Relaxed structures from a DFT study of interstitial Zn in Te (P3121)

They can include metastable forms and reference structures, such as a clean host or a free molecule. Learned potentials proposed many of the starting structures, and made any amorphous part.

A periodic cell (Te54Zn, charge +2), relaxed in r2SCAN+rVV10:
55
Lattice="-13.4167 0 0 -6.7084 -11.6192 0 -6.7084 3.8731 11.8911" pbc="T T T"
Te -9.561 -8.826 0.037
Te -7.316 -5.002 0.041
Te -11.787 -4.905 0.015
Te -5.082 -1.094 0.04
Te -18.356 -8.778 0.13
Zn -15.81 -9.79 0.299
Te -8.015 -0.003 1.938
Te -7.801 -7.771 2.019
Te -5.515 -3.906 2.015
Te -14.478 -3.817 1.995
Te -10.004 -3.837 2.004
Te -12.313 -0.045 2.005
Te -3.275 -0.003 2.005
Te -12.102 -7.552 2.128
Te -16.672 -7.579 2.167
Te -5.047 1.039 3.936
Te -9.531 -6.743 3.999
Te -13.999 -6.57 3.976
Te -7.266 -2.912 3.981
Te -16.247 -2.804 3.953
Te -11.79 -2.797 3.955
Te -14.034 1.02 3.966
Te -9.685 1.013 4.006
Te -18.537 -6.666 4.059
Te -14.094 -8.777 5.899
Te -9.642 -1.112 5.936
Te -18.479 -1.045 5.944
Te -22.965 -8.91 5.968
Te -18.52 -8.846 5.999
Te -20.699 -4.946 6.01
Te -16.257 -4.92 5.988
Te -11.777 -4.936 5.977
Te -14.052 -1.104 5.974
Te -21.09 -7.853 7.904
Te -16.674 -7.781 7.944
Te -12.336 -7.769 7.88
Te -9.997 -3.876 7.949
Te -18.882 -3.778 7.933
Te -16.662 0.001 7.929
Te -7.814 0.058 7.887
Te -14.472 -3.861 7.962
Te -12.233 -0.054 7.964
Te -20.683 -2.524 9.735
Te -23.039 -6.984 9.758
Te -18.416 -6.782 9.898
Te -13.988 -6.698 9.906
Te -16.231 -2.831 9.909
Te -11.714 -2.816 9.885
Te -18.491 1.034 9.863
Te -13.988 0.958 9.927
Te -9.565 1.089 9.891
Te -20.337 -4.585 11.757
Te -16.501 2.518 11.832
Te -9.544 -1.008 11.883
Te -7.37 2.781 11.887

A periodic cell (Te54Zn), relaxed in r2SCAN+rVV10:
55
Lattice="-13.4167 0 0 -6.7084 -11.6192 0 -6.7084 3.8731 11.8911" pbc="T T T"
Te -9.575 -8.821 0.009
Te -16.287 -5.019 0.041
Te -7.317 -4.997 0.015
Te -11.731 -4.939 0.024
Zn -16.147 -9.405 0.635
Te -12.391 -0.06 1.942
Te -8.074 0.13 1.93
Te -7.607 -7.772 2.031
Te -5.517 -3.875 1.987
Te -14.457 -3.788 1.973
Te -9.926 -3.812 1.997
Te -3.322 0.016 1.966
Te -11.867 -7.534 2.195
Te -16.36 -7.367 2.413
Te -16.244 -2.82 3.922
Te -11.726 -2.846 3.946
Te -14.084 1.012 3.931
Te -5.062 1.038 3.93
Te -18.565 -6.726 3.981
Te -9.376 -6.72 3.986
Te -13.668 -6.507 4.036
Te -7.264 -2.909 3.96
Te -9.734 1.032 4.041
Te -14.05 -8.75 5.915
Te -16.271 -4.939 5.919
Te -14.059 -1.067 5.939
Te -9.625 -1.114 5.946
Te -5.084 -1.056 5.917
Te -22.972 -8.867 5.987
Te -18.581 -8.82 5.984
Te -20.736 -5.014 5.951
Te -11.708 -5 5.963
Te -12.318 -7.757 7.933
Te -16.663 -7.741 7.948
Te -14.437 -3.882 7.939
Te -18.83 -3.798 7.915
Te -16.627 0.04 7.908
Te -7.798 0.065 7.896
Te -21.087 -7.761 7.956
Te -9.912 -3.904 8.009
Te -12.219 -0.006 7.96
Te -23.052 -6.816 9.819
Te -14.281 -6.827 9.821
Te -20.614 -2.678 9.784
Te -18.503 -6.71 9.861
Te -16.183 -2.859 9.891
Te -18.46 1.012 9.858
Te -13.999 0.996 9.89
Te -9.62 0.955 9.885
Te -11.728 -3.03 9.951
Te -11.963 -5.285 11.798
Te -20.457 -4.67 11.803
Te -16.492 2.659 11.803
Te -7.527 2.673 11.814
Te -11.873 2.831 11.881

A periodic cell (Te54Zn, charge +1, atomic moments summing to 0.6 μB), relaxed in r2SCAN+rVV10:
55
Lattice="-13.4167 0 0 -6.7084 -11.6192 0 -6.7084 3.8731 11.8911" pbc="T T T"
Te -9.56 -8.81 0.028
Te -16.268 -4.962 0.014
Te -7.318 -4.985 0.017
Te -11.745 -4.921 0.013
Te -5.12 -1.059 0.017
Zn -16.053 -9.532 0.61
Te -8.051 0.074 1.941
Te -7.706 -7.753 2.023
Te -5.518 -3.887 1.992
Te -14.454 -3.806 1.983
Te -9.95 -3.824 1.989
Te -12.352 -0.045 1.961
Te -3.29 0.008 1.982
Te -11.985 -7.55 2.147
Te -16.467 -7.432 2.327
Te -16.236 -2.81 3.933
Te -11.752 -2.841 3.943
Te -14.052 1.022 3.941
Te -5.049 1.034 3.929
Te -18.542 -6.703 4.039
Te -9.464 -6.726 3.978
Te -13.831 -6.549 4.011
Te -7.259 -2.906 3.964
Te -9.714 1.002 4.045
Te -14.065 -8.793 5.916
Te -11.764 -4.99 5.949
Te -18.479 -1.055 5.93
Te -14.045 -1.077 5.95
Te -22.979 -8.883 5.97
Te -18.54 -8.824 5.997
Te -20.729 -4.985 5.968
Te -16.256 -4.92 5.956
Te -9.637 -1.136 5.951
Te -21.123 -7.792 7.926
Te -12.313 -7.767 7.914
Te -14.443 -3.869 7.946
Te -18.862 -3.8 7.917
Te -16.634 0.019 7.914
Te -7.799 0.049 7.896
Te -16.656 -7.747 7.953
Te -9.953 -3.909 7.968
Te -12.23 -0.022 7.958
Te -23.034 -6.832 9.802
Te -14.156 -6.798 9.847
Te -20.649 -2.633 9.768
Te -18.451 -6.74 9.881
Te -11.714 -2.962 9.927
Te -16.209 -2.84 9.89
Te -18.464 1.022 9.854
Te -13.992 0.997 9.9
Te -9.584 1.01 9.891
Te -11.88 -5.136 11.835
Te -20.422 -4.649 11.798
Te -16.493 2.637 11.799
Te -7.443 2.705 11.848

A periodic cell (Te54Zn, charge +2), relaxed in r2SCAN+rVV10:
55
Lattice="-13.4167 0 0 -6.7084 -11.6192 0 -6.7084 3.8731 11.8911" pbc="T T T"
Te -18.476 -8.951 0.003
Te -16.284 -4.94 0.048
Te -11.851 -4.917 0.029
Te -14.044 -1.087 0.037
Te -16.546 -7.908 1.872
Te -5.694 -3.67 1.905
Te -7.78 0.025 1.946
Te -7.861 -7.756 1.955
Te -12.236 -7.725 1.984
Te -14.475 -3.899 2.004
Te -10.083 -3.842 2.001
Te -12.24 -0.023 2.018
Te -3.306 0.058 1.999
Te -18.496 -7.216 3.812
Te -7.419 -2.476 3.849
Te -14.004 -6.732 3.937
Te -9.54 -6.682 3.941
Te -5.08 1.134 3.92
Te -16.23 -2.878 4.013
Te -11.819 -2.821 3.971
Te -14.004 1.012 3.983
Te -9.53 1.02 3.953
Zn -18.366 -4.668 4.382
Te -9.587 -8.807 5.946
Te -7.16 -4.672 5.897
Te -14.031 -8.829 5.971
Te -11.841 -4.949 5.976
Te -9.559 -1.066 5.961
Te -14.017 -1.039 6.011
Te -5.088 -0.94 5.959
Te -18.448 -9.035 6.087
Te -16.134 -5.005 6.1
Te -12.233 -7.754 7.942
Te -21.211 -7.743 7.898
Te -10.06 -3.892 7.939
Te -16.649 -7.755 7.967
Te -18.9 -3.701 8.006
Te -12.228 0.017 8.006
Te -7.747 0.019 7.951
Te -16.72 0.063 7.952
Te -14.39 -3.803 8.069
Te -18.477 -6.655 9.836
Te -22.954 -6.729 9.863
Te -14 -6.741 9.916
Te -11.777 -2.911 9.936
Te -16.243 -2.775 9.938
Te -20.747 -2.735 9.883
Te -9.531 1.027 9.915
Te -18.508 1.086 9.896
Te -14.055 1.085 9.903
Te -16.337 -4.952 11.886
Te -20.731 -4.905 11.87
Te -14.134 -1.074 11.866
Te -16.317 2.777 11.866
Te -11.787 2.935 11.852

A periodic cell (Te54Zn, charge +1, atomic moments summing to 0.6 μB), relaxed in r2SCAN+rVV10:
55
Lattice="-13.4167 0 0 -6.7084 -11.6192 0 -6.7084 3.8731 11.8911" pbc="T T T"
Te -2.902 -4.948 0.012
Te -5.09 -1.056 0.036
Te -9.507 -8.824 0.102
Te -7.254 -4.954 0.065
Te -7.418 -7.945 1.867
Te -7.79 0.047 1.945
Te -16.615 -7.747 1.983
Te -14.551 -3.838 2.002
Te -10.165 -3.779 1.957
Te -5.471 -3.834 2.028
Te -12.215 -0.027 1.959
Te -3.291 0.011 2.025
Te -12.329 -7.614 2.103
Zn -10.942 -5.853 3.485
Te -18.366 -6.725 3.946
Te -11.931 -2.607 3.908
Te -9.557 1.06 3.913
Te -14.251 -6.695 3.953
Te -16.268 -2.807 3.988
Te -7.263 -2.815 3.953
Te -13.961 0.966 3.962
Te -5.054 1.059 3.97
Te -8.766 -6.996 4.192
Te -11.922 -4.846 5.8
Te -14.141 -8.826 5.95
Te -9.586 -1.037 5.934
Te -18.473 -8.812 5.993
Te -16.325 -4.92 6.005
Te -20.554 -4.846 6.048
Te -14.008 -1.102 5.98
Te -5.115 -1.049 5.952
Te -22.908 -9.064 6.114
Te -12.319 -7.71 7.899
Te -9.973 -3.857 7.892
Te -7.795 0.034 7.934
Te -21.068 -7.833 7.983
Te -16.688 -7.713 7.987
Te -14.495 -3.86 8.003
Te -18.868 -3.768 8.048
Te -16.735 0.006 7.98
Te -12.17 0.007 7.965
Te -22.992 -6.724 9.793
Te -11.735 -2.817 9.841
Te -18.492 -6.674 9.931
Te -14.072 -6.706 9.878
Te -20.807 -2.846 9.903
Te -13.955 0.999 9.938
Te -18.575 1.078 9.884
Te -9.563 1.055 9.888
Te -16.155 -2.839 9.999
Te -20.931 -5.04 11.744
Te -11.768 -4.951 11.81
Te -18.675 -1.055 11.826
Te -16.306 2.867 11.818
Te -7.376 2.782 11.879

A periodic cell (Te54Zn), relaxed in r2SCAN+rVV10:
55
Lattice="-13.4167 0 0 -6.7084 -11.6192 0 -6.7084 3.8731 11.8911" pbc="T T T"
Te -9.527 -8.793 0.025
Te -7.373 -4.921 0.029
Te -5.072 -1.089 0.009
Te -13.966 -9.032 0.119
Te -11.583 -4.836 0.1
Te -16.755 -7.692 1.927
Te -12.142 -7.813 2.026
Te -7.73 -7.681 2.032
Te -14.367 -3.808 1.976
Te -5.505 -3.843 2.029
Te -7.791 0.028 2.008
Te -3.214 0.033 1.997
Te -12.235 0.065 1.978
Te -9.911 -3.743 2.114
Te -14.143 -6.756 3.81
Te -18.565 -6.695 3.887
Te -16.176 -2.801 3.877
Te -9.678 1.039 3.903
Te -14.041 1.066 3.906
Te -9.568 -6.641 3.988
Te -11.847 -2.894 4.003
Te -7.168 -2.836 4.032
Te -5.011 1.016 3.97
Te -14.179 -8.794 5.759
Te -16.236 -4.949 5.83
Te -18.57 -8.812 5.888
Te -11.979 -5.153 5.861
Te -14.068 -1.064 5.932
Te -9.745 -1.112 5.852
Te -9.555 -8.769 5.962
Te -20.646 -4.928 6.024
Te -18.426 -1.059 5.996
Te -12.254 -7.647 7.831
Te -18.494 -4.056 7.789
Te -16.663 -7.759 7.861
Te -14.261 -3.902 7.888
Te -12.281 0.057 7.921
Te -7.887 0.178 7.876
Te -21.149 -7.703 7.955
Te -16.627 0.062 7.961
Te -9.959 -3.637 8.082
Zn -8.589 -1.898 9.418
Te -14.025 -6.685 9.818
Te -11.999 -2.832 9.846
Te -9.654 1.28 9.835
Te -18.415 -6.779 9.871
Te -22.93 -6.651 9.884
Te -16.06 -2.868 9.851
Te -18.417 1.082 9.885
Te -14.012 1.058 9.905
Te -19.85 -3.1 10.123
Te -9.629 -0.945 11.705
Te -7.348 2.86 11.843
Te -11.905 -4.948 11.862
Te -16.294 2.845 11.87

A periodic cell (Te54Zn), relaxed in r2SCAN+rVV10:
55
Lattice="-13.4167 0 0 -6.7084 -11.6192 0 -6.7084 3.8731 11.8911" pbc="T T T"
Te -7.537 -5.069 0.004
Te -13.814 -1.023 0.034
Te -9.676 -0.892 0.101
Te -16.671 -7.712 1.929
Te -5.639 -3.959 1.886
Te -7.827 -7.779 1.978
Te -12.23 -7.731 1.957
Te -14.436 -3.865 2.022
Te -10.039 -3.882 1.962
Te -7.697 0.043 1.968
Te -3.286 -0.013 1.974
Te -12.105 0.119 2.038
Te -18.488 -6.775 3.89
Te -13.996 -6.684 3.909
Te -9.596 -6.742 3.922
Te -7.385 -2.955 3.861
Te -16.402 -2.937 3.867
Te -11.831 -2.78 3.897
Te -5.074 1.003 3.91
Te -14.088 1.058 3.861
Te -9.415 1.155 3.899
Te -14.034 -1.044 5.789
Te -13.966 -8.779 5.937
Te -16.291 -4.969 5.896
Te -7.388 -4.996 5.889
Te -11.837 -4.876 5.911
Te -5.146 -1.167 5.86
Te -9.463 -0.955 5.905
Te -18.506 -8.782 5.999
Te -9.631 -8.845 5.951
Zn -11.85 -0.086 6.667
Te -16.659 -0.134 7.831
Te -16.629 -7.709 7.941
Te -12.181 -7.693 7.908
Te -18.955 -3.918 7.853
Te -14.493 -3.867 7.89
Te -10.05 -3.805 7.903
Te -7.453 0.005 7.917
Te -21.289 -7.777 7.956
Te -11.902 0.603 9.106
Te -18.443 -6.714 9.848
Te -20.693 -2.871 9.828
Te -16.315 -2.934 9.841
Te -18.413 0.944 9.808
Te -13.957 -6.689 9.864
Te -23.009 -6.64 9.891
Te -11.764 -2.776 9.899
Te -14.55 0.888 9.924
Te -8.992 1.104 9.96
Te -20.74 -4.934 11.844
Te -11.817 -4.911 11.846
Te -16.319 -4.997 11.872
Te -22.851 -1.059 11.887
Te -18.544 -1.112 11.881
Te -11.743 2.817 11.852

A periodic cell (Te54Zn, charge +2), relaxed in r2SCAN+rVV10:
55
Lattice="-13.4167 0 0 -6.7084 -11.6192 0 -6.7084 3.8731 11.8911" pbc="T T T"
Te -2.896 -4.936 0.005
Te -5.067 -1.086 0.045
Te -0.645 -1.095 0.004
Te -9.525 -8.848 0.093
Te -7.247 -4.958 0.063
Te -7.496 -7.947 1.879
Te -16.705 -7.728 1.968
Te -12.401 -7.745 2.017
Te -14.553 -3.84 2.001
Te -10.213 -3.804 1.953
Te -5.464 -3.84 2.025
Te -12.22 -0.027 1.974
Te -7.754 0.042 1.985
Te -3.272 -0.016 2.031
Zn -11.031 -5.853 3.423
Te -18.412 -6.704 3.942
Te -7.26 -2.813 3.949
Te -11.974 -2.591 3.921
Te -9.539 1.074 3.93
Te -14.179 -6.672 3.955
Te -16.267 -2.802 3.993
Te -13.958 0.976 3.972
Te -5.02 1.024 3.992
Te -8.896 -7.026 4.183
Te -11.939 -4.839 5.828
Te -9.582 -1.038 5.938
Te -18.462 -8.825 5.977
Te -14.109 -8.822 5.957
Te -16.301 -4.927 6.001
Te -20.577 -4.843 6.03
Te -18.521 -1.076 5.964
Te -13.997 -1.104 5.988
Te -22.902 -9.09 6.16
Te -12.321 -7.705 7.899
Te -10.016 -3.85 7.86
Te -7.801 0.022 7.923
Te -21.02 -7.831 7.982
Te -16.687 -7.733 7.966
Te -14.513 -3.862 8.01
Te -18.873 -3.783 8.016
Te -16.732 -0.009 7.997
Te -12.164 -0.005 7.969
Te -22.85 -6.657 9.839
Te -20.798 -2.787 9.85
Te -11.753 -2.79 9.839
Te -18.449 -6.711 9.916
Te -14.029 -6.693 9.893
Te -13.94 0.993 9.944
Te -18.556 1.108 9.887
Te -9.549 1.07 9.896
Te -16.181 -2.843 10
Te -20.911 -4.972 11.726
Te -11.778 -4.926 11.826
Te -18.689 -1.025 11.803
Te -16.219 2.909 11.876

A periodic cell (Te54Zn), relaxed in r2SCAN+rVV10:
55
Lattice="-13.4167 0 0 -6.7084 -11.6192 0 -6.7084 3.8731 11.8911" pbc="T T T"
Te -2.911 -4.957 0.012
Te -5.109 -1.027 0.031
Te -9.486 -8.818 0.098
Te -7.268 -4.939 0.067
Te -7.332 -7.942 1.857
Te -12.21 -0.026 1.946
Te -7.795 0.083 1.914
Te -16.516 -7.788 1.969
Te -14.539 -3.834 2.002
Te -5.476 -3.812 2.031
Te -10.145 -3.729 1.962
Te -3.285 0.034 2.027
Te -12.224 -7.53 2.148
Zn -10.85 -5.825 3.52
Te -18.316 -6.759 3.926
Te -14.257 -6.731 3.922
Te -11.911 -2.615 3.909
Te -9.57 1.044 3.899
Te -16.273 -2.834 3.983
Te -7.263 -2.789 3.956
Te -13.967 0.956 3.952
Te -5.064 1.086 3.962
Te -8.679 -6.984 4.203
Te -11.899 -4.845 5.784
Te -14.161 -8.841 5.943
Te -9.603 -1.034 5.925
Te -5.134 -1.033 5.944
Te -18.493 -8.804 5.998
Te -16.334 -4.937 5.999
Te -14.038 -1.096 5.979
Te -22.919 -9.041 6.093
Te -20.55 -4.831 6.063
Te -12.296 -7.706 7.904
Te -9.927 -3.825 7.942
Te -7.777 0.05 7.949
Te -21.098 -7.817 7.996
Te -16.688 -7.698 8.005
Te -14.469 -3.858 8.001
Te -16.749 0.022 7.973
Te -12.179 0.023 7.968
Te -18.868 -3.747 8.075
Te -23.107 -6.768 9.781
Te -11.73 -2.819 9.847
Te -14.116 -6.726 9.863
Te -18.533 -6.643 9.949
Te -18.631 1.034 9.872
Te -13.98 1.012 9.935
Te -9.584 1.044 9.88
Te -20.811 -2.897 9.96
Te -16.131 -2.85 9.999
Te -16.415 2.818 11.748
Te -20.941 -5.139 11.801
Te -11.793 -4.966 11.799
Te -18.697 -1.115 11.823
Te -7.407 2.784 11.861

A periodic cell (Te117Zn, charge +2), relaxed in r2SCAN+rVV10:
118
Lattice="11.1806 11.6192 5.9455 -11.1806 11.6192 -5.9455 -6.7084 11.6192 11.8911" pbc="T T T"
Te -10.077 11.628 -3.959
Te -5.064 8.731 -1.975
Te -7.469 12.704 -1.9
Te -9.619 16.628 -1.869
Te -5.051 16.614 -1.916
Te -5.065 6.704 0.014
Te -0.588 6.726 0.001
Te -7.344 10.603 0.01
Te -2.846 10.61 -0.027
Te -0.628 14.439 0.002
Te -9.559 14.504 0.049
Te -5.084 14.491 0.016
Te -11.776 18.359 0.002
Te -7.293 18.375 0.011
Te -2.828 18.372 0.01
Te -0.637 22.212 -0.016
Te -1.108 3.9 2.006
Te -3.279 7.781 1.971
Te 1.189 7.768 1.977
Te -5.536 11.646 1.969
Te -1.052 11.63 1.956
Te 3.434 11.632 1.971
Te -12.247 15.521 1.993
Te -7.748 15.534 2.008
Te -3.296 15.509 1.987
Te 1.166 15.495 1.97
Te -14.438 19.361 1.956
Te -9.953 19.361 1.991
Te -5.501 19.384 1.998
Te -1.047 19.389 1.998
Te 3.395 19.358 1.996
Te -3.284 23.24 1.979
Te 3.464 4.083 2.154
Te -5.074 8.819 3.942
Te -0.602 8.807 3.942
Te 3.893 8.804 3.948
Te -7.329 12.689 3.938
Te -2.827 12.669 3.947
Te 1.642 12.671 3.945
Te -0.618 16.558 3.944
Te -2.879 4.959 3.974
Te 6.124 12.663 3.962
Te -9.549 16.534 3.986
Te -5.079 16.534 3.977
Te 3.866 16.504 3.971
Te -11.76 20.343 3.963
Te -7.306 20.401 3.978
Te -2.847 20.418 3.966
Te 1.609 20.454 3.964
Te -5.077 24.272 3.959
Te -0.643 24.335 3.955
Te -2.786 10.584 5.899
Te 1.646 10.587 5.924
Te 6.131 10.584 5.936
Te -5.078 14.442 5.946
Te -0.585 14.499 5.92
Te 8.34 14.467 5.947
Te -2.867 18.326 5.919
Te 1.64 18.37 5.92
Te -14.247 21.898 5.878
Te -9.558 22.23 5.94
Te -5.074 22.219 5.947
Te -0.605 22.262 5.928
Te -7.285 26.125 5.946
Te -2.857 26.115 5.947
Te 3.868 14.448 5.953
Te -9.543 14.464 5.958
Te -11.771 18.3 5.957
Te -7.317 18.325 5.952
Zn -13.554 25.152 6.216
Te -0.902 11.528 7.833
Te 1.202 15.596 7.845
Te -5.602 11.584 7.87
Te 3.48 11.584 7.893
Te -7.749 15.501 7.93
Te -3.274 15.475 7.905
Te 5.654 15.506 7.919
Te -5.527 19.347 7.939
Te -9.983 19.36 7.926
Te -1.076 19.416 7.883
Te 3.42 19.414 7.899
Te -12.552 23.277 7.864
Te -7.777 23.26 7.916
Te -3.292 23.268 7.921
Te 1.177 23.289 7.917
Te -5.508 27.135 7.923
Te -9.839 27.303 8.072
Te -0.573 16.839 9.728
Te -2.87 12.332 9.78
Te 1.708 12.615 9.863
Te -7.301 12.664 9.899
Te -9.532 16.53 9.905
Te -4.998 16.561 9.884
Te 3.879 16.561 9.901
Te -7.307 20.406 9.912
Te -2.853 20.467 9.901
Te 1.626 20.479 9.863
Te -9.56 24.283 9.891
Te -5.079 24.292 9.901
Te -0.606 24.321 9.909
Te -7.316 28.158 9.925
Te -2.848 28.158 9.926
Te -5.081 31.968 9.897
Te -0.16 14.799 11.715
Te 1.652 18.429 11.847
Te 3.81 22.213 11.834
Te -2.794 18.408 11.87
Te 6.12 18.362 11.865
Te -5.058 22.222 11.876
Te -0.595 22.249 11.883
Te -2.835 26.082 11.896
Te -5.101 29.908 11.911
Te -4.928 14.541 11.99
Te 3.418 19.412 13.847
Te -1.013 19.421 13.862
Te 1.194 23.258 13.867
Te -1.05 27.109 13.88
Te 1.646 20.433 15.85

A periodic cell (Te117Zn), relaxed in r2SCAN+rVV10:
118
Lattice="11.1806 11.6192 5.9455 -11.1806 11.6192 -5.9455 -6.7084 11.6192 11.8911" pbc="T T T"
Te -10.005 11.534 -4.005
Te -5.173 12.196 -2.643
Te -5.037 16.526 -1.975
Te -9.644 16.572 -1.957
Te -5.041 8.818 -1.911
Te -7.832 12.522 -1.857
Te -0.666 22.17 -0.05
Te -5.074 6.682 0.003
Te -0.602 6.683 -0.002
Te -2.654 10.613 0.024
Te -4.963 14.494 0.004
Te -7.319 18.305 -0.031
Te -2.853 18.307 -0.032
Te -11.822 18.375 0.018
Te -7.513 10.455 0.065
Te -0.421 14.491 0.074
Te -9.751 14.593 0.085
Te -5.662 11.575 1.936
Te -5.492 19.312 1.929
Te -1.032 19.337 1.946
Te -3.26 23.195 1.93
Te 3.331 3.816 2.047
Te -1.067 3.856 1.979
Te 1.183 7.737 1.979
Te -3.296 7.779 1.968
Te -0.943 11.639 2.032
Te 3.46 11.602 1.986
Te -12.253 15.531 2.005
Te -7.844 15.513 1.986
Te -3.269 15.52 2.011
Te -14.528 19.382 1.998
Te -10.027 19.381 1.991
Te 3.435 19.401 1.979
Te 1.297 15.571 2.072
Te 3.871 8.741 3.937
Te -2.83 12.646 3.933
Te 6.105 12.644 3.947
Te -7.27 20.325 3.911
Te -2.822 20.347 3.934
Te -5.032 24.248 3.933
Te -0.642 24.21 3.923
Te -2.849 4.911 3.963
Te -5.1 8.781 3.95
Te -0.599 8.796 3.962
Te -7.366 12.625 3.951
Te 1.684 12.652 3.968
Te -5.106 16.51 3.96
Te -0.577 16.537 3.981
Te -9.595 16.558 3.982
Te 3.939 16.574 3.996
Te 1.603 20.342 3.961
Te -11.839 20.454 3.963
Te -13.921 22.277 5.836
Te -2.863 10.574 5.906
Te 1.652 10.566 5.932
Te 6.089 10.565 5.913
Te -5.104 14.429 5.922
Te -0.611 14.429 5.926
Te 8.337 14.448 5.935
Te -9.576 14.464 5.938
Te -7.323 18.31 5.929
Te -2.85 18.289 5.927
Te 1.624 18.277 5.95
Te -4.987 22.159 5.888
Te -0.617 22.177 5.923
Te -9.42 22.296 5.936
Te -2.829 26.091 5.937
Te 3.899 14.475 5.953
Te -11.809 18.4 5.957
Te -7.243 26.089 5.954
Zn -11.745 23.241 6.78
Te -5.56 11.59 7.907
Te -1.078 11.614 7.867
Te 3.449 11.614 7.894
Te -7.78 15.486 7.917
Te -3.323 15.469 7.901
Te 1.18 15.456 7.914
Te -5.503 19.303 7.903
Te -1.049 19.273 7.932
Te 3.408 19.29 7.946
Te -7.399 23.196 7.9
Te -3.186 23.182 7.891
Te 1.134 23.223 7.936
Te -5.463 27.123 7.935
Te 5.676 15.481 7.953
Te -10.024 19.409 7.954
Te -9.928 27.121 7.958
Te -2.872 12.68 9.812
Te 1.687 12.718 9.841
Te -7.345 12.629 9.883
Te -9.545 16.526 9.912
Te -5.102 16.48 9.91
Te -0.619 16.47 9.877
Te 3.87 16.522 9.919
Te -2.842 20.316 9.911
Te 1.61 20.344 9.906
Te -7.253 20.352 9.905
Te -4.957 24.215 9.886
Te -0.648 24.267 9.91
Te -7.266 28.13 9.926
Te -5.213 31.976 9.89
Te -8.942 24.306 9.969
Te -2.875 28.171 9.951
Te -5.098 14.418 11.901
Te -2.861 18.265 11.893
Te 1.616 18.278 11.888
Te 6.098 18.335 11.881
Te -5.023 22.164 11.898
Te -0.625 22.177 11.876
Te 3.83 22.174 11.878
Te -2.825 26.113 11.93
Te -5.089 29.976 11.908
Te -0.604 14.465 11.975
Te -1.053 19.323 13.847
Te 1.168 23.214 13.85
Te 3.406 19.323 13.863
Te -1.016 27.138 13.894
Te 1.575 20.343 15.813

A periodic cell (Te117Zn, charge +1, atomic moments summing to 0.6 μB), relaxed in r2SCAN+rVV10:
118
Lattice="11.1806 11.6192 5.9455 -11.1806 11.6192 -5.9455 -6.7084 11.6192 11.8911" pbc="T T T"
Te -10.015 11.667 -3.922
Te -5.019 8.735 -2.059
Te -7.28 12.64 -1.99
Te -9.533 16.539 -1.972
Te -5.035 16.542 -2.011
Te -4.97 14.431 -0.065
Te -11.909 18.319 -0.054
Te -5.051 6.706 -0.043
Te -0.589 6.713 -0.012
Te -7.261 10.561 -0.024
Te -2.825 10.561 -0.031
Te -0.569 14.443 -0.037
Te -9.503 14.478 0.003
Te -7.292 18.345 0.016
Te -2.82 18.317 0.015
Te -0.589 22.215 0.043
Te -7.454 15.291 1.799
Te -3.275 7.745 1.95
Te -1.038 3.868 1.965
Te 3.434 3.899 1.986
Te 1.173 7.751 1.977
Te -5.447 11.554 1.953
Te -1.034 11.595 1.956
Te 3.428 11.605 1.953
Te -3.158 15.463 1.951
Te 1.193 15.501 1.963
Te -14.553 19.374 1.974
Te -5.49 19.374 1.975
Te -1.056 19.367 2.004
Te 3.321 19.396 1.99
Te -10.189 19.471 1.967
Te -3.312 23.229 1.971
Te -12.262 15.637 2.213
Zn -10.834 17.39 3.514
Te -2.867 4.866 3.941
Te -5.063 8.762 3.945
Te -0.643 8.771 3.938
Te -2.811 12.629 3.946
Te 1.637 12.695 3.909
Te -4.903 16.495 3.938
Te 3.861 16.549 3.934
Te -0.597 16.553 3.943
Te -11.977 20.671 3.939
Te -5.164 24.226 3.924
Te 3.862 8.78 3.983
Te -7.218 12.542 3.959
Te 6.078 12.681 3.975
Te -7.277 20.386 3.967
Te -2.83 20.414 3.986
Te 1.602 20.438 3.989
Te -0.662 24.339 4
Te -8.67 16.227 4.219
Te -11.861 18.469 5.825
Te -2.972 25.986 5.777
Te -2.862 10.57 5.928
Te 6.098 10.589 5.926
Te 1.632 10.666 5.882
Te -5.004 14.451 5.94
Te -0.586 14.489 5.925
Te 3.871 14.474 5.915
Te 8.352 14.452 5.948
Te 1.643 18.342 5.948
Te -9.536 22.228 5.919
Te -5.078 22.184 5.94
Te -14.024 22.252 5.934
Te -7.325 26.063 5.911
Te -7.268 10.517 5.961
Te -7.098 18.405 6.021
Te -2.783 18.358 5.977
Te -0.587 22.257 5.966
Te -9.45 14.191 6.118
Te -5.509 11.614 7.94
Te -1.066 11.647 7.904
Te 3.436 11.626 7.917
Te -3.25 15.502 7.934
Te 1.196 15.503 7.919
Te 5.657 15.497 7.904
Te -9.928 19.346 7.853
Te 3.446 19.363 7.919
Te -12.196 23.25 7.915
Te -7.718 23.22 7.886
Te -3.273 23.269 7.891
Te 1.223 23.265 7.932
Te -9.963 27.105 7.899
Te -5.483 27.071 7.872
Te -7.688 15.407 8.018
Te -0.982 19.394 7.952
Te -5.396 19.486 8.014
Te -7.29 12.647 9.936
Te -2.848 12.711 9.898
Te 1.626 12.669 9.886
Te -9.515 16.499 9.908
Te -0.586 16.543 9.904
Te 3.865 16.52 9.89
Te -5.037 16.56 9.91
Te -7.323 20.413 9.908
Te -2.744 20.44 9.944
Te 1.68 20.401 9.915
Te -9.509 24.247 9.873
Te -5.07 24.268 9.882
Te -0.552 24.314 9.911
Te -7.28 28.116 9.871
Te -5.133 32.053 9.91
Te -3.046 28.164 9.98
Te -5.056 14.483 11.892
Te -0.593 14.469 11.876
Te 1.645 18.325 11.888
Te 6.073 18.303 11.869
Te -2.8 18.358 11.911
Te -5.071 22.199 11.864
Te -0.59 22.207 11.866
Te -2.878 26.066 11.912
Te -5.164 29.977 11.891
Te -1.077 27.127 13.846
Te 3.435 19.34 13.877
Te -1.027 19.373 13.903
Te 1.179 23.244 13.89
Te 1.664 20.376 15.876
